SnGeSi3 (Cm)

The starting structure is that of Si (Fd-3m), with 1/5 of the Si replaced by Sn and 1/5 of the Si replaced by Ge in one ordered arrangement.

How was it computed?
We optimised the atoms and lattice with plane-wave PBEsol in GPAW, keeping the symmetry. For comparison we relaxed it with the machine-learned potential PET-OMat-S.

Computing times, on virtual CPUs of a shared server
Method | k-points | One run
PBEsol (GPAW) | 6×6×6 | 5.7 min on 8 CPUs
PET-OMat-S | n/a | under 1 s on 1 CPU
One run is the wall time to compute the 10-atom cell from scratch, at fixed geometry with those k-points, plus any analysis of its bands, orbitals and charges, which differs between methods.

Where are the atoms?
The crystal is monoclinic (Cm). Its primitive cell in POSCAR format:
SnGeSi3
1.0
0 -4.0343 0
6.666 2.0172 0.0049
1.8243 -2.0172 8.6115
Si Ge Sn
6 2 2
Direct
0.6468 0.8617 0.5681
0.4527 0.0373 0.1319
0.6964 0.2991 0.9062
0.0717 0.4719 0.3285
0.8417 0.6379 0.9545
0.3069 0.7001 0.0863
0.0898 0.8939 0.7142
0.2385 0.2434 0.7664
0.9013 0.0979 0.2953
0.5041 0.5067 0.4986

What does the calculation predict?
Method | Band gap (eV) | Formation energy (eV/atom) | Volume per atom (Å³) | Bulk modulus (GPa)
PBEsol | 0.26 | 0.082 | 23.16 | n/a
PET-OMat-S | n/a | 0.090 | 23.77 | 66

What is known of its stability?
At 0 K, PET-OMat-S finds no imaginary vibration in a supercell of 80 atoms. In PBEsol it is unstable against its elements.